Trigonal Al2PBi from first principles

Al2PBi was built from Ga2PAs (P3m1; itself made from GaAs by substitution) by replacing Ga by Al, then replacing As by Bi.

Method
We optimised the atoms and lattice with plane-wave PBEsol in our DFT code, keeping the symmetry. For comparison we relaxed it with the machine-learned potential PET-OMat-S.

Computing times, on virtual CPUs of a shared Intel Xeon (Granite Rapids) server
Method | k-points | One run
PBEsol (our DFT code) | 9×9×2 | 82 s on 1 CPU
MS2 (VASP) | 9×9×2 | not given
PET-OMat-S | n/a | under 1 s on 1 CPU
One run is the wall time to compute the 12-atom cell from scratch, at fixed geometry with those k-points, plus any analysis of its bands, orbitals and charges, which differs between methods.

The formation energy's elemental references include orthorhombic P.

Structure
data_Al2PBi
_symmetry_space_group_name_H-M 'P3m1'
_symmetry_Int_Tables_number 156
_cell_length_a 4.156
_cell_length_b 4.156
_cell_length_c 20.585
_cell_angle_alpha 90
_cell_angle_beta 90
_cell_angle_gamma 120
loop_
_atom_site_label
_atom_site_fract_x
_atom_site_fract_y
_atom_site_fract_z
P1 0.3333 0.6667 0.2991
P2 0 0 0.6322
P3 0.3333 0.6667 0.7794
Al1 0 0 0.9975
Al2 0.3333 0.6667 0.184
Al3 0.6667 0.3333 0.3307
Al4 0 0 0.5173
Al5 0.3333 0.6667 0.6638
Al6 0.6667 0.3333 0.8104
Bi1 0 0 0.1293
Bi2 0.6667 0.3333 0.4629
Bi3 0.6667 0.3333 0.9433

Stability
At 0 K, PBEsol finds no imaginary vibration at the zone centre.

Properties
Formation energy (eV/atom): PBEsol gives −0.115, PET-OMat-S gives −0.134
Volume per atom (Å³): PBEsol gives 25.65, PET-OMat-S gives 26.59
Bulk modulus (GPa): PBEsol gives 56, PET-OMat-S gives 52
Shear modulus (GPa): PBEsol gives 27, PET-OMat-S gives 27
Highest TO phonon at Γ (cm⁻¹): PBEsol gives 414, PET-OMat-S gives 412

It has no band gap in PBEsol.